Relaxed structures: BaMnSb2

Hydrostatic pressure was applied to BaMnSb2. The atoms and the lattice relaxed at each pressure.

BaMnSb2 (I4/mmm), at 2 GPa, spin-polarized, relaxed in r2SCAN (VASP):
{"group": "I4/mmm", "cell": {"a": 4.418, "c": 24.266}, "sites": [["Ba", "4e", 0, 0, 0.1133], ["Mn", "4d", 0, 0.5, 0.25], ["Sb", "4c", 0, 0.5, 0], ["Sb", "4e", 0, 0, 0.317]]}

BaMnSb2 (I4/mmm), at 2 GPa, spin-polarized, relaxed in PBEsol (VASP):
{"group": "I4/mmm", "cell": {"a": 4.328, "c": 23.537}, "sites": [["Ba", "4e", 0, 0, 0.1154], ["Mn", "4d", 0, 0.5, 0.25], ["Sb", "4c", 0, 0.5, 0], ["Sb", "4e", 0, 0, 0.3159]]}

BaMnSb2 (I4/mmm), at 4 GPa, spin-polarized, relaxed in r2SCAN (VASP):
{"group": "I4/mmm", "cell": {"a": 4.372, "c": 23.852}, "sites": [["Ba", "4e", 0, 0, 0.1138], ["Mn", "4d", 0, 0.5, 0.25], ["Sb", "4c", 0, 0.5, 0], ["Sb", "4e", 0, 0, 0.3179]]}

BaMnSb2 (I4/mmm), at 4 GPa, spin-polarized, relaxed in PBEsol (VASP):
{"group": "I4/mmm", "cell": {"a": 4.286, "c": 23.14}, "sites": [["Ba", "4e", 0, 0, 0.1159], ["Mn", "4d", 0, 0.5, 0.25], ["Sb", "4c", 0, 0.5, 0], ["Sb", "4e", 0, 0, 0.3168]]}

BaMnSb2 (I4/mmm), at 8 GPa, spin-polarized, relaxed in r2SCAN (VASP):
{"group": "I4/mmm", "cell": {"a": 4.301, "c": 23.119}, "sites": [["Ba", "4e", 0, 0, 0.1148], ["Mn", "4d", 0, 0.5, 0.25], ["Sb", "4c", 0, 0.5, 0], ["Sb", "4e", 0, 0, 0.3195]]}

BaMnSb2 (started in I4/mmm), at 8 GPa, spin-polarized, relaxed in PBEsol (VASP):
{"group": "I-4m2", "cell": {"a": 4.222, "c": 22.465}, "sites": [["Ba", "4e", 0, 0, 0.1166], ["Mn", "2c", 0, 0.5, 0.25], ["Mn", "2d", 0, 0.5, 0.75], ["Sb", "4e", 0, 0, 0.3184], ["Sb", "4f", 0, 0.5, 0.0001]]}
